Relaxed structures from a DFT study of B on O's site in HfZrO4 (Cmmm)

They can include metastable forms and reference structures, such as a clean host or a free molecule. Learned potentials proposed many of the starting structures, and made any amorphous part.

A periodic cell (BHf12O47Zr12, charge +3), relaxed in HSE06:
72
Lattice="6.855 -6.8707 0 -6.855 -6.8707 0 0 0 -9.7154" pbc="T T T"
O 1.399 -10.726 -9.652
O -1.332 -10.361 -9.677
O -2.13 -6.863 -9.679
Hf 0 -6.857 -9.714
O 2.078 -6.859 -9.712
O 4.734 -6.844 -9.701
O 1.322 -3.457 -9.711
O -1.327 -3.443 -9.7
O -4.884 -6.408 -9.618
B 1.668 -12.004 -8.876
O -3.891 -4.832 -8.167
O -3.466 -8.992 -8.094
O 3.405 -8.996 -8.112
O 0.016 -8.212 -8.101
Zr 3.393 -6.856 -8.08
O -0.001 -5.544 -8.083
O 3.385 -4.77 -8.085
Zr 0.018 -3.457 -8.082
O 0.019 -1.27 -8.109
Zr -0.108 -10.231 -8.027
Zr -3.334 -6.998 -8.011
O -1.368 -10.404 -6.49
O 1.277 -10.269 -6.453
Hf 3.355 -10.261 -6.451
O -4.748 -6.915 -6.455
O 2.103 -6.871 -6.451
O -2.087 -6.822 -6.479
O 4.798 -6.824 -6.512
O -1.397 -3.487 -6.528
Hf 0.042 -6.861 -6.447
Hf 3.361 -3.485 -6.438
O 1.292 -3.436 -6.45
Hf 0.034 -0.092 -6.399
O 0.006 -12.443 -4.853
O -3.409 -8.965 -4.871
O 3.411 -8.973 -4.886
O -0.047 -8.227 -4.865
Zr 3.479 -6.846 -4.853
O -3.449 -4.753 -4.864
Zr -0.091 -3.499 -4.856
O -0.024 -1.354 -4.87
Zr -0.019 -10.337 -4.835
Zr -3.449 -6.857 -4.829
O -0.02 -5.573 -4.826
O 3.41 -4.752 -4.817
Hf 3.399 -10.303 -3.255
O 2.091 -6.886 -3.259
O 1.301 -3.433 -3.264
O -1.359 -10.303 -3.203
O 1.301 -10.334 -3.221
Hf -3.471 -10.233 -3.227
Hf 0.015 -6.952 -3.227
O -4.758 -6.856 -3.215
O -2.102 -6.881 -3.199
O 4.756 -6.905 -3.219
O -1.357 -3.413 -3.218
Hf -0.006 -0.007 -3.231
O -0.082 -12.447 -1.638
Zr -0.067 -10.365 -1.641
O 3.362 -8.952 -1.613
O -3.49 -8.927 -1.556
O 0.027 -8.257 -1.56
Zr -3.382 -6.81 -1.64
Zr 3.372 -6.812 -1.639
O -0.01 -5.573 -1.629
O -3.369 -4.729 -1.626
O 3.4 -4.739 -1.635
Zr 0.031 -3.498 -1.642
O 0.052 -1.351 -1.595
Hf 3.536 -10.19 -0.07
Hf 6.734 -6.967 -0.065
Hf 3.401 -3.465 -0.003

A periodic cell (BHf12O47Zr12, charge +2, net moment 1 μB), relaxed in HSE06:
72
Lattice="6.855 -6.8707 0 -6.855 -6.8707 0 0 0 -9.7154" pbc="T T T"
O -1.327 -10.397 -9.705
O -2.138 -6.875 -9.686
Hf -0.006 -6.919 -9.678
O 2.076 -6.867 -9.697
O 1.337 -3.466 -9.706
Hf 3.427 -3.456 -9.713
O -1.308 -3.431 -9.697
O -4.87 -6.39 -9.629
B 1.707 -11.952 -8.924
O -3.835 -4.801 -8.207
O -3.485 -8.978 -8.1
O 3.414 -8.983 -8.112
O -0.025 -8.237 -8.09
Zr 3.412 -6.842 -8.072
O -0.012 -5.557 -8.077
O 3.408 -4.761 -8.071
Zr 0.041 -3.472 -8.076
O 0.022 -1.272 -8.11
Zr -0.064 -10.466 -8.043
Zr -3.333 -6.984 -8.013
Hf 3.364 -10.251 -6.455
O -4.763 -6.883 -6.469
Hf 0.029 -6.932 -6.471
O 2.095 -6.875 -6.46
O 4.763 -6.877 -6.471
O -2.105 -6.826 -6.464
O -1.39 -3.48 -6.528
O -1.391 -10.321 -6.423
O 1.294 -10.312 -6.443
Hf 3.398 -3.46 -6.43
O 1.3 -3.429 -6.448
Hf 0.008 -0.065 -6.422
Zr -0.035 -10.336 -4.851
O 3.399 -8.972 -4.882
O -3.446 -8.948 -4.851
O -3.436 -4.749 -4.87
Zr -0.08 -3.5 -4.858
O -0.03 -1.353 -4.865
O -0.015 -12.447 -4.838
O -0.031 -8.225 -4.839
Zr -3.478 -6.847 -4.832
Zr 3.446 -6.842 -4.844
O -0.027 -5.573 -4.841
O 3.401 -4.747 -4.815
Hf 3.397 -10.305 -3.257
O 1.305 -3.438 -3.258
O -1.366 -10.3 -3.203
O 1.313 -10.344 -3.227
Hf -3.466 -10.235 -3.224
O -2.117 -6.872 -3.208
Hf -0.004 -6.912 -3.228
O 2.073 -6.873 -3.248
O 4.738 -6.902 -3.215
Hf 6.826 -6.895 -3.23
O -4.771 -6.842 -3.208
O -1.351 -3.41 -3.218
O -0.089 -12.446 -1.641
Zr -0.05 -10.352 -1.647
O -3.488 -8.923 -1.555
O 3.371 -8.941 -1.635
O 0.021 -8.252 -1.576
Zr -3.391 -6.798 -1.639
Zr 3.353 -6.809 -1.633
O -0.016 -5.574 -1.606
O -3.334 -4.723 -1.629
O 3.388 -4.735 -1.629
Zr 0.038 -3.503 -1.635
O 0.054 -1.345 -1.572
Hf 3.558 -10.165 -0.075
O 1.452 -10.704 -0.025
O 4.718 -6.869 -0.004
Hf 6.729 -6.925 -0.041

A periodic cell (BHf12O47Zr12, charge +1), relaxed in HSE06:
72
Lattice="6.855 -6.8707 0 -6.855 -6.8707 0 0 0 -9.7154" pbc="T T T"
Hf -3.429 -10.262 -9.684
O -1.304 -10.282 -9.686
O -2.171 -6.877 -9.681
O 2.013 -6.823 -9.711
Hf -3.319 -3.429 -9.694
O 1.385 -10.953 -9.453
B 1.202 -12.377 -8.863
O 3.326 -8.954 -8.12
O -3.499 -8.933 -8.096
O 0.03 -8.224 -8.089
Zr 3.312 -6.826 -8.079
O -0.024 -5.538 -8.095
O 3.404 -4.732 -8.085
Zr 0.023 -3.458 -8.088
O 0.013 -1.296 -8.136
Zr -0.042 -10.215 -8.025
Zr -3.612 -6.727 -8.009
O -3.208 -4.699 -8.048
Hf -6.765 -6.842 -6.558
O -1.33 -10.397 -6.498
Hf -3.46 -10.244 -6.472
Hf 3.431 -10.245 -6.46
O -2.105 -6.848 -6.472
O 4.781 -6.823 -6.546
O -1.326 -3.375 -6.492
O 1.321 -3.445 -6.46
O 1.329 -10.285 -6.44
O 2.07 -6.853 -6.435
Hf -0.041 -6.824 -6.443
O -4.752 -7.047 -6.273
O -0.041 -1.311 -4.956
O -0.021 -12.407 -4.92
O -0.064 -8.22 -4.861
Zr 3.509 -6.833 -4.874
O -3.41 -4.732 -4.852
O 3.439 -4.739 -4.85
Zr -0.053 -3.426 -4.864
Zr 0.014 -10.32 -4.838
O -3.339 -8.984 -4.819
O 3.443 -8.949 -4.834
Zr -3.347 -6.851 -4.809
O -0.068 -5.557 -4.82
Hf -6.842 -6.882 -3.325
O 2.065 -6.859 -3.285
O 1.332 -3.461 -3.281
O 1.315 -10.355 -3.215
O -1.328 -10.328 -3.188
Hf 3.426 -10.287 -3.219
Hf -0.005 -6.947 -3.214
O 4.736 -6.898 -3.213
O -4.766 -6.825 -3.243
O -1.337 -3.418 -3.22
Hf 3.408 -3.429 -3.224
O -2.095 -6.897 -3.13
O 0.073 -1.399 -1.765
O -0.138 -12.478 -1.691
Zr -0.063 -10.437 -1.635
O 3.301 -8.978 -1.566
O -3.505 -8.944 -1.589
O 0.051 -8.279 -1.562
Zr -3.465 -6.844 -1.585
Zr 3.292 -6.843 -1.641
O -0.023 -5.58 -1.618
O -3.384 -4.743 -1.603
O 3.411 -4.75 -1.598
Zr 0.055 -3.505 -1.649
Hf 6.594 -7.096 -0.157
Hf -0.108 -6.89 -0.001
O 4.645 -6.889 -0.005
O -4.975 -6.541 -0.004
O 1.334 -3.438 0.001
O -1.297 -3.335 -0.025

A periodic cell (BHf12O47Zr12, net moment 1 μB), relaxed in HSE06:
72
Lattice="6.855 -6.8707 0 -6.855 -6.8707 0 0 0 -9.7154" pbc="T T T"
Hf -3.417 -10.271 -9.691
O -1.315 -10.337 -9.684
O -2.196 -6.887 -9.661
Hf -0.12 -6.927 -9.712
O -4.996 -6.478 -9.63
B -5.739 -5.843 -8.501
Zr 0.072 -10.277 -8.116
O -3.508 -8.927 -8.101
O 3.402 -8.935 -8.089
O 0.032 -8.218 -8.081
Zr 3.311 -6.827 -8.074
O -0.036 -5.567 -8.107
O -3.316 -4.699 -8.086
O 3.389 -4.734 -8.086
Zr 0.008 -3.479 -8.105
O -0.101 -1.391 -8.142
Zr -3.625 -6.777 -7.932
O -1.31 -10.401 -6.559
Hf -6.738 -6.884 -6.575
Hf -3.425 -10.253 -6.472
Hf 3.449 -10.261 -6.468
Hf -0.04 -6.854 -6.459
O -2.111 -6.826 -6.451
O 4.78 -6.809 -6.549
O -1.323 -3.446 -6.485
O 1.337 -3.443 -6.473
O 1.351 -10.272 -6.447
O 2.071 -6.854 -6.433
O -4.741 -7.148 -6.177
O 0 -12.423 -4.932
Zr -0.024 -10.328 -4.877
O -0.087 -8.218 -4.859
Zr 3.529 -6.835 -4.887
O -3.412 -4.747 -4.859
O 3.439 -4.739 -4.86
Zr -0.022 -3.434 -4.869
O -0.055 -1.347 -4.905
O -3.289 -8.989 -4.814
O 3.47 -8.948 -4.847
Zr -3.338 -6.858 -4.765
O -0.061 -5.565 -4.834
O 1.326 -10.334 -3.258
Hf -6.845 -6.869 -3.33
O 2.068 -6.865 -3.293
O 1.347 -3.47 -3.275
Hf -3.419 -10.294 -3.223
O -1.329 -10.336 -3.228
Hf 3.431 -10.287 -3.239
Hf -0.012 -6.922 -3.225
O 4.742 -6.854 -3.22
O -4.77 -6.829 -3.212
O -1.329 -3.46 -3.23
O -2.108 -6.861 -3.08
O -0.107 -12.474 -1.659
O 0.076 -1.398 -1.741
Zr 0.003 -10.391 -1.625
O -3.501 -8.937 -1.583
O 3.427 -8.94 -1.635
O -0.026 -8.245 -1.614
Zr 3.285 -6.838 -1.649
O 0.001 -5.584 -1.606
O -3.423 -4.729 -1.602
O 3.412 -4.747 -1.601
Zr 0.039 -3.512 -1.644
Zr -3.487 -6.818 -1.545
Hf 6.57 -7.087 -0.154
O 1.365 -10.26 -0.046
Hf 3.462 -10.247 0
O 2.012 -6.861 -0.005
O 4.636 -6.853 -0.006
O 1.339 -3.454 -0.003
O -1.311 -3.378 -0.042

A periodic cell (BHf12O47Zr12, charge -1, net moment 2 μB), relaxed in HSE06:
72
Lattice="6.855 -6.8707 0 -6.855 -6.8707 0 0 0 -9.7154" pbc="T T T"
O 1.356 -10.303 -9.708
O -4.761 -6.853 -9.705
O 2.141 -6.831 -9.673
B -0.771 -12.386 -8.099
Zr 0.071 -10.207 -8.096
O -3.44 -8.952 -8.098
O 3.478 -8.956 -8.098
O -0.047 -8.135 -8.098
Zr -3.384 -6.838 -8.098
Zr 3.784 -6.802 -8.098
O 0.008 -5.523 -8.098
O -3.413 -4.738 -8.099
O 3.462 -4.736 -8.098
Zr 0.048 -3.449 -8.098
O 0.124 -1.378 -8.098
Hf -3.395 -10.269 -6.475
O 1.357 -10.303 -6.488
Hf 3.462 -10.258 -6.481
O -4.762 -6.853 -6.493
O -2.079 -6.857 -6.466
Hf 0.067 -6.848 -6.479
O 2.141 -6.83 -6.525
O 1.354 -3.452 -6.464
O -1.309 -3.419 -6.476
Hf -0.019 -0.07 -6.469
O -1.329 -10.172 -6.44
O 4.767 -7.156 -6.291
O -0.021 -12.42 -4.871
Zr 0.003 -10.328 -4.869
O 0.049 -8.197 -4.865
Zr -3.453 -6.858 -4.869
Zr 3.356 -6.888 -4.862
O 0.006 -5.544 -4.852
O -3.407 -4.768 -4.885
O 3.465 -4.764 -4.877
Zr 0.015 -3.444 -4.851
O -3.451 -8.97 -4.84
O 3.353 -9.007 -4.822
O 0.041 -1.361 -4.81
O 1.327 -10.356 -3.24
O -1.324 -10.287 -3.24
O -2.108 -6.877 -3.241
Hf -0.038 -6.897 -3.241
O 2.049 -6.871 -3.241
O 4.734 -6.869 -3.241
Hf 6.805 -6.862 -3.242
O -4.773 -6.819 -3.241
Hf -3.439 -3.47 -3.241
O -1.333 -3.454 -3.241
O 1.353 -3.486 -3.24
Hf 3.439 -3.454 -3.242
O 3.352 -9.007 -1.66
O 0.04 -1.36 -1.672
O -0.02 -12.421 -1.611
Zr 0.004 -10.327 -1.61
O -3.451 -8.97 -1.642
O 0.049 -8.196 -1.617
Zr -3.453 -6.858 -1.612
Zr 3.357 -6.888 -1.62
O 0.007 -5.544 -1.63
O -3.407 -4.768 -1.596
O 3.465 -4.763 -1.604
Zr 0.015 -3.444 -1.63
O 4.766 -7.157 -0.19
Hf -3.394 -10.268 -0.006
Hf 3.462 -10.257 0
O -1.329 -10.173 -0.041
O -2.079 -6.857 -0.016
Hf 0.067 -6.848 -0.002
O 1.354 -3.452 -0.017
O -1.309 -3.419 -0.005
Hf -0.02 -0.07 -0.012

A periodic cell (BHf12O47Zr12, charge -2, net moment 1 μB), relaxed in HSE06:
72
Lattice="6.855 -6.8707 0 -6.855 -6.8707 0 0 0 -9.7154" pbc="T T T"
Hf 3.428 -10.237 -9.71
Hf 0.067 -6.889 -9.702
O 2.14 -6.823 -9.673
B -0.744 -12.411 -8.109
Zr 0.028 -10.328 -8.08
O -3.475 -8.946 -8.098
O 3.473 -8.947 -8.094
O -0.026 -8.157 -8.092
Zr -3.407 -6.829 -8.096
Zr 3.81 -6.788 -8.089
O -0.006 -5.531 -8.098
O -3.437 -4.73 -8.099
O 3.45 -4.725 -8.099
Zr 0.022 -3.441 -8.097
O 0.108 -1.378 -8.1
Hf -3.406 -10.254 -6.471
O 1.344 -10.296 -6.471
Hf 3.433 -10.243 -6.483
O -2.092 -6.867 -6.468
Hf 0.062 -6.878 -6.488
Hf 6.802 -6.86 -6.506
O -4.767 -6.841 -6.487
O 2.139 -6.817 -6.52
O 1.338 -3.457 -6.469
O -1.332 -3.424 -6.476
O -1.367 -10.078 -6.405
O 4.754 -7.197 -6.282
Zr -0.017 -10.329 -4.864
Zr -3.471 -6.853 -4.873
Zr 3.343 -6.887 -4.86
O -0.008 -5.545 -4.86
O -3.424 -4.765 -4.889
O 3.466 -4.761 -4.883
Zr 0 -3.433 -4.859
O -0.038 -12.405 -4.835
O -3.495 -8.967 -4.826
O 3.331 -9.007 -4.809
O 0.058 -8.191 -4.846
O 0.031 -1.364 -4.809
O -1.348 -10.272 -3.232
O 1.312 -10.35 -3.231
O -2.115 -6.874 -3.244
Hf -0.044 -6.878 -3.237
O 2.044 -6.853 -3.234
O 4.72 -6.871 -3.24
Hf 6.797 -6.887 -3.247
O -4.774 -6.814 -3.237
Hf -3.46 -3.481 -3.237
O -1.354 -3.47 -3.245
O 1.336 -3.513 -3.24
Hf 3.421 -3.459 -3.239
O 3.343 -9.003 -1.669
O 0.025 -1.389 -1.709
O -0.03 -12.423 -1.634
Zr -0.01 -10.344 -1.597
O -3.478 -8.967 -1.649
O 0.04 -8.2 -1.626
Zr -3.453 -6.853 -1.612
Zr 3.35 -6.884 -1.612
O -0.009 -5.552 -1.613
O -3.42 -4.765 -1.586
O 3.462 -4.76 -1.595
Zr -0.009 -3.45 -1.626
O 4.762 -7.177 -0.189
Hf -3.418 -10.255 -0.007
O 1.346 -10.277 -0.002
O -1.363 -10.141 -0.039
O -4.757 -6.862 -0.001
O -2.087 -6.87 -0.007
O 1.334 -3.454 -0.015
O -1.333 -3.419 -0.004
Hf -0.019 -0.059 -0.003

A periodic cell (BHf12O47Zr12, charge -3), relaxed in HSE06:
72
Lattice="6.855 -6.8707 0 -6.855 -6.8707 0 0 0 -9.7154" pbc="T T T"
Hf -6.835 -6.851 -9.679
Hf -0.086 -6.9 -9.708
O -2.157 -6.812 -9.696
B 0.739 -12.43 -8.107
Zr 0.013 -10.409 -8.106
O -3.491 -8.931 -8.107
O 3.466 -8.931 -8.107
O 0.02 -8.158 -8.106
Zr 3.405 -6.813 -8.107
Zr -3.876 -6.717 -8.11
O -0.017 -5.541 -8.106
O -3.362 -4.692 -8.107
O 3.433 -4.717 -8.107
Zr -0.025 -3.436 -8.105
O -0.145 -1.413 -8.105
O -1.347 -10.297 -6.477
Hf -3.422 -10.217 -6.498
Hf 3.41 -10.241 -6.48
Hf -0.086 -6.899 -6.504
O 2.078 -6.862 -6.48
Hf -6.833 -6.848 -6.534
O -2.157 -6.813 -6.514
O 4.738 -6.846 -6.482
O -1.338 -3.453 -6.464
O 1.337 -3.429 -6.486
O 1.376 -10.069 -6.403
O -4.783 -7.183 -6.295
Zr 0.008 -10.341 -4.884
Zr -3.368 -6.88 -4.873
Zr 3.444 -6.843 -4.877
O 0.005 -5.551 -4.874
O -3.479 -4.753 -4.896
O 3.414 -4.756 -4.9
Zr 0.003 -3.433 -4.869
O 0.023 -12.409 -4.834
O -3.347 -8.997 -4.815
O 3.496 -8.957 -4.828
O -0.072 -8.195 -4.85
O -0.048 -1.394 -4.784
O -1.322 -10.342 -3.25
O 1.349 -10.264 -3.248
Hf -6.818 -6.902 -3.247
O -4.738 -6.871 -3.248
Hf 0.022 -6.867 -3.247
O 2.095 -6.873 -3.248
O -2.065 -6.836 -3.248
O 4.755 -6.8 -3.248
Hf -3.425 -3.455 -3.247
O -1.343 -3.535 -3.25
O 1.357 -3.475 -3.249
Hf 3.458 -3.484 -3.247
O 0.02 -12.408 -1.661
O -3.346 -8.996 -1.681
O 3.497 -8.958 -1.669
O -0.047 -1.394 -1.712
Zr 0.007 -10.342 -1.611
O -0.073 -8.194 -1.647
Zr -3.368 -6.881 -1.623
Zr 3.443 -6.844 -1.618
O 0.004 -5.55 -1.622
O -3.477 -4.755 -1.602
O 3.414 -4.758 -1.596
Zr 0.004 -3.432 -1.631
O -4.784 -7.183 -0.204
O 1.376 -10.07 -0.096
O -1.347 -10.295 -0.019
Hf -3.422 -10.217 0.001
Hf 3.411 -10.241 -0.019
O 2.077 -6.862 -0.017
O 4.738 -6.848 -0.014
O -1.337 -3.453 -0.033
O 1.335 -3.43 -0.011

A periodic cell (BHf12O47Zr12, charge -1), relaxed in HSE06:
72
Lattice="6.855 -6.8707 0 -6.855 -6.8707 0 0 0 -9.7154" pbc="T T T"
Hf -3.414 -10.264 -9.693
O -1.313 -10.337 -9.676
O -2.205 -6.894 -9.669
Hf -0.129 -6.95 -9.709
O -4.967 -6.39 -9.684
O 1.342 -3.465 -9.709
B -5.8 -5.85 -8.464
Zr 0.094 -10.334 -8.11
O -3.528 -8.92 -8.103
O 3.408 -8.935 -8.097
O 0.06 -8.218 -8.082
Zr 3.315 -6.829 -8.078
O -0.054 -5.586 -8.107
O -3.294 -4.689 -8.08
O 3.392 -4.728 -8.089
Zr -0.004 -3.496 -8.103
O -0.227 -1.472 -8.12
Zr -3.689 -6.763 -7.946
Hf -6.726 -6.843 -6.651
O -1.305 -10.405 -6.561
O 4.767 -6.786 -6.551
Hf 3.45 -10.257 -6.47
Hf -3.424 -10.25 -6.476
Hf -0.055 -6.872 -6.463
O -2.127 -6.828 -6.461
O -1.326 -3.483 -6.464
O 1.344 -3.455 -6.478
O 1.362 -10.221 -6.415
O 2.07 -6.849 -6.432
O -4.752 -7.132 -6.174
O 0.006 -12.415 -4.911
Zr -0.019 -10.34 -4.871
O 3.489 -8.938 -4.852
O -0.099 -8.22 -4.853
Zr 3.531 -6.827 -4.893
O -3.42 -4.739 -4.855
O 3.446 -4.731 -4.86
Zr -0.016 -3.42 -4.872
O -0.053 -1.36 -4.9
O -3.298 -8.985 -4.82
Zr -3.329 -6.85 -4.77
O -0.058 -5.572 -4.835
O 1.334 -10.323 -3.25
O 2.074 -6.865 -3.287
O 1.356 -3.486 -3.277
Hf 0.014 -0.017 -3.334
Hf -3.417 -10.283 -3.221
O -1.333 -10.326 -3.225
Hf 3.437 -10.27 -3.24
Hf -0.012 -6.918 -3.222
O 4.745 -6.861 -3.223
O -4.767 -6.828 -3.218
O -1.323 -3.453 -3.229
O -2.109 -6.853 -3.087
O -0.119 -12.475 -1.672
O 0.123 -1.412 -1.723
Zr 0.001 -10.413 -1.623
O -3.504 -8.935 -1.585
O 3.441 -8.934 -1.627
O -0.031 -8.25 -1.616
Zr 3.306 -6.835 -1.646
O 0.008 -5.589 -1.603
O -3.4 -4.714 -1.626
O 3.422 -4.74 -1.601
Zr 0.047 -3.507 -1.641
Zr -3.511 -6.804 -1.534
O 1.371 -10.259 -0.06
Hf 6.61 -7.098 -0.093
O -1.314 -3.42 -0.059
Hf 3.461 -10.265 0
O 2.019 -6.854 -0.012
O 4.653 -6.838 0

A periodic cell (BHf12O47Zr12, charge +5), relaxed in DD-RSH-CAM:
72
Lattice="6.855 -6.8707 0 -6.855 -6.8707 0 0 0 -9.7154" pbc="T T T"
O 1.322 -10.35 -9.653
O -4.71 -6.924 -9.703
O 2.167 -6.87 -9.682
O -2.058 -6.843 -9.711
O -1.327 -3.449 -9.712
O -1.312 -10.813 -9.479
O 5.056 -6.353 -9.389
B 4.82 -5.043 -9.091
O 3.694 -4.799 -8.322
O -3.359 -8.969 -8.091
O 3.452 -9.002 -8.082
O 0.039 -8.105 -8.074
Zr -3.354 -6.825 -8.069
O 0.026 -5.511 -8.088
O -3.392 -4.758 -8.083
Zr -0.058 -3.454 -8.064
O -0.02 -1.25 -8.095
Zr 0.152 -10.012 -8.01
Zr 3.319 -7.032 -7.989
O -1.261 -10.384 -6.538
O 1.363 -10.352 -6.481
O 4.792 -6.861 -6.482
O -4.79 -6.85 -6.51
O 2.113 -6.823 -6.45
O 1.39 -3.451 -6.521
Hf -3.371 -10.225 -6.427
O -2.089 -6.836 -6.446
Hf -0.025 -6.786 -6.41
Hf -3.36 -3.484 -6.421
O -1.279 -3.425 -6.428
Hf 0.013 -0.258 -6.298
O 0.009 -12.48 -4.894
Zr -0.01 -10.365 -4.85
O -3.372 -8.984 -4.866
O 3.448 -8.953 -4.867
O 0.004 -8.247 -4.895
O 3.467 -4.742 -4.873
Zr -3.47 -6.836 -4.843
Zr 3.511 -6.843 -4.843
O 0.038 -5.591 -4.783
O -3.421 -4.747 -4.818
Zr 0.124 -3.541 -4.828
O 0.037 -1.405 -4.761
O -2.083 -6.872 -3.26
O -1.302 -3.474 -3.274
Hf 0.014 -13.682 -3.225
O -1.274 -10.384 -3.201
Hf -3.381 -10.336 -3.232
O 1.348 -10.33 -3.218
Hf 3.481 -10.228 -3.24
Hf -0.029 -7.024 -3.231
O -4.745 -6.857 -3.217
O 2.103 -6.883 -3.23
O 4.757 -6.805 -3.19
O 1.373 -3.481 -3.194
Zr 0.121 -10.386 -1.654
O -3.358 -8.918 -1.669
Zr -3.349 -6.78 -1.653
Zr 3.305 -6.82 -1.697
Zr -0.068 -3.547 -1.67
O -0.039 -1.402 -1.695
O 0.096 -12.492 -1.558
O 3.487 -8.916 -1.566
O 0.04 -5.601 -1.649
O -3.414 -4.719 -1.627
O -0.012 -8.276 -1.534
O 3.443 -4.704 -1.517
Hf 0.183 -0.279 -0.155
Hf -3.65 -10.039 -0.078
Hf 0.014 -6.803 -0.018
Hf -3.401 -3.455 -0.004
O 1.265 -3.299 -0.003

A periodic cell (BHf12O47Zr12, charge +4, net moment 1 μB), relaxed in DD-RSH-CAM:
72
Lattice="6.855 -6.8707 0 -6.855 -6.8707 0 0 0 -9.7154" pbc="T T T"
O -1.318 -10.337 -9.682
O -2.155 -6.882 -9.684
O 2.062 -6.861 -9.706
O 1.332 -3.462 -9.71
O -1.283 -3.377 -9.71
O 1.386 -10.807 -9.55
O -4.94 -6.371 -9.523
B -4.842 -5.071 -9.079
O -3.737 -4.824 -8.277
O -3.455 -9.013 -8.087
O 3.385 -8.984 -8.098
O -0.028 -8.185 -8.084
Zr 3.371 -6.834 -8.071
O -0.021 -5.541 -8.085
O 3.405 -4.767 -8.084
Zr 0.048 -3.465 -8.069
O 0.027 -1.28 -8.108
Zr -0.16 -10.151 -8.003
Zr -3.303 -7.044 -7.989
O -1.371 -10.343 -6.455
O 1.278 -10.339 -6.505
O -4.767 -6.875 -6.489
O 2.093 -6.86 -6.453
O 4.765 -6.869 -6.492
O -1.388 -3.47 -6.523
Hf 3.373 -10.231 -6.433
O -2.102 -6.842 -6.448
Hf 0.032 -6.831 -6.426
Hf 3.358 -3.495 -6.425
O 1.288 -3.445 -6.441
Hf -0.011 -0.14 -6.387
O -0.007 -12.456 -4.86
O -3.449 -8.962 -4.867
O 3.389 -8.986 -4.871
O -0.013 -8.234 -4.869
O -3.463 -4.75 -4.874
Zr 0.018 -10.352 -4.843
Zr -3.509 -6.854 -4.841
Zr 3.462 -6.845 -4.844
O -0.034 -5.579 -4.812
O 3.417 -4.751 -4.814
Zr -0.104 -3.505 -4.844
O -0.028 -1.366 -4.832
O 2.078 -6.873 -3.257
O 1.302 -3.448 -3.267
O 1.293 -10.362 -3.206
O -1.35 -10.312 -3.219
Hf -3.476 -10.231 -3.234
Hf 0.014 -6.975 -3.23
O -2.117 -6.876 -3.221
O 4.736 -6.883 -3.218
Hf 6.831 -6.86 -3.23
O -4.764 -6.831 -3.197
Hf -3.458 -3.466 -3.243
O -1.357 -3.447 -3.207
Zr -0.111 -10.38 -1.665
O 3.361 -8.93 -1.663
Zr -3.336 -6.817 -1.674
Zr 0.061 -3.517 -1.655
O -0.095 -12.464 -1.601
O -3.489 -8.925 -1.563
O 0.017 -8.264 -1.556
Zr 3.342 -6.793 -1.649
O -0.03 -5.586 -1.627
O -3.399 -4.708 -1.561
O 3.412 -4.729 -1.631
O 0.036 -1.368 -1.62
Hf 3.63 -10.065 -0.084
Hf 6.673 -7.032 -0.087
O 4.695 -6.918 0
Hf -0.01 -6.844 -0.006
Hf 3.405 -3.466 -0.007

A periodic cell (BHf12O47Zr12, charge +3), relaxed in DD-RSH-CAM:
72
Lattice="6.855 -6.8707 0 -6.855 -6.8707 0 0 0 -9.7154" pbc="T T T"
O -1.325 -10.348 -9.68
O -2.138 -6.867 -9.679
O 2.08 -6.861 -9.711
O 4.726 -6.852 -9.705
O 1.319 -3.454 -9.712
O -1.322 -3.443 -9.701
O 1.397 -10.729 -9.645
O -4.888 -6.396 -9.611
B 1.684 -11.995 -8.888
O -3.886 -4.835 -8.177
O -3.463 -9 -8.094
O 3.408 -9.002 -8.112
O 0.015 -8.203 -8.096
Zr 3.394 -6.857 -8.08
O -0.002 -5.545 -8.082
O 3.391 -4.769 -8.083
Zr 0.02 -3.458 -8.08
O 0.014 -1.268 -8.109
Zr -0.109 -10.22 -8.027
Zr -3.337 -7.005 -8.009
O -1.362 -10.38 -6.485
O 1.278 -10.261 -6.451
O -4.747 -6.923 -6.452
O 2.105 -6.87 -6.454
O -2.094 -6.831 -6.476
O 4.785 -6.837 -6.505
O -1.386 -3.484 -6.523
O 1.291 -3.439 -6.451
Hf 3.358 -10.259 -6.447
Hf 0.039 -6.855 -6.442
Hf 3.365 -3.485 -6.435
Hf 0.029 -0.093 -6.396
O 0.003 -12.44 -4.853
O -3.418 -8.969 -4.865
O 3.409 -8.979 -4.883
O -0.039 -8.222 -4.862
O -3.453 -4.753 -4.865
Zr -0.085 -3.497 -4.852
O -0.021 -1.354 -4.864
Zr -0.01 -10.335 -4.835
Zr -3.458 -6.859 -4.83
Zr 3.473 -6.849 -4.849
O -0.02 -5.573 -4.827
O 3.413 -4.754 -4.821
Hf 3.403 -10.309 -3.254
O 2.092 -6.882 -3.256
O 1.3 -3.44 -3.26
O -1.352 -10.306 -3.205
O 1.299 -10.333 -3.22
Hf -3.469 -10.241 -3.23
O -4.756 -6.854 -3.213
O -2.108 -6.879 -3.202
Hf 0.013 -6.949 -3.228
O 4.749 -6.898 -3.221
Hf 6.846 -6.872 -3.234
O -1.35 -3.422 -3.222
O -0.087 -12.445 -1.641
Zr -0.073 -10.363 -1.645
O 3.371 -8.955 -1.619
O -3.486 -8.936 -1.562
O 0.021 -8.248 -1.563
Zr -3.377 -6.811 -1.644
Zr 3.368 -6.816 -1.642
O -0.013 -5.575 -1.627
O -3.369 -4.73 -1.628
O 3.403 -4.74 -1.632
Zr 0.032 -3.498 -1.644
O 0.041 -1.351 -1.604
Hf 3.535 -10.191 -0.072
Hf 6.729 -6.968 -0.068
Hf 0 -6.856 0
Hf 3.402 -3.468 -0.004
